Relaxed structures: Mn2Al5

The amount of Zn in Mn2Al5 was varied, by putting it in place of one Mn atom in cells of 28 and 14 atoms. In each cell the atoms and the lattice relaxed.

Zn substituting for Mn in Mn2Al5 (P4/mbm), 12.5% Zn, spin-polarized, relaxed in PBE (GPAW):
{"group": "Amm2", "cell": {"a": 5.407, "b": 12.54, "c": 12.407}, "sites": [["Al", "4c", 0.2506, 0, 0.498], ["Al", "4c", 0.257, 0, 0.999], ["Al", "8f", 0.2499, 0.1779, 0.8868], ["Al", "8f", 0.25, 0.1134, 0.6791], ["Al", "8f", 0.2556, 0.1838, 0.1128], ["Al", "8f", 0.2564, 0.12, 0.3224], ["Mn", "2a", 0, 0, 0.824], ["Mn", "2b", 0.5, 0, 0.1783], ["Mn", "2b", 0.5, 0, 0.8205], ["Mn", "4d", 0, 0.1771, 0.4987], ["Mn", "4e", 0.5, 0.1763, 0.4999], ["Zn", "2a", 0, 0, 0.1817]]}

Zn substituting for Mn in Mn2Al5 (P4/mbm), 25% Zn, spin-polarized, relaxed in PBE (GPAW):
14
Lattice="0 0 2.7301 8.8633 -0.146 0 -0.146 8.8633 0" pbc="T T T"
Al 4.444 -0.06 0
Al 1.906 0.536 0
Al 8.416 1.557 0
Al 3.7 2.604 0
Al 6.062 3.911 0
Al 8.708 4.203 0
Al 2.479 4.978 0
Al 4.895 6.264 0
Al 0.473 6.983 0
Al 6.963 8.059 0
Zn 6.059 1.555 1.365
Mn 1.488 2.842 1.365
Mn 7.201 5.846 1.365
Mn 2.732 7.237 1.365
